Relaxed structures: VNbO4

In VNbO4, a fraction x of the Nb atoms was replaced by Ta. Every composition used one cell of 12 atoms with 2 of these sites, and the atoms and the lattice relaxed.

V2TaNbO8 (Imm2), spin-polarized, relaxed in PBEsol (VASP):
{"group": "Imm2", "cell": {"a": 6.624, "b": 6.629, "c": 5.914}, "sites": [["Nb", "2a", 0, 0, 0.7633], ["O", "4c", 0.1983, 0, 0.498], ["O", "4c", 0.2059, 0, 0.9981], ["O", "4d", 0, 0.2957, 0.2475], ["O", "4d", 0, 0.3014, 0.7488], ["Ta", "2b", 0, 0.5, 0.0093], ["V", "2a", 0, 0, 0.245], ["V", "2b", 0, 0.5, 0.4975]]}
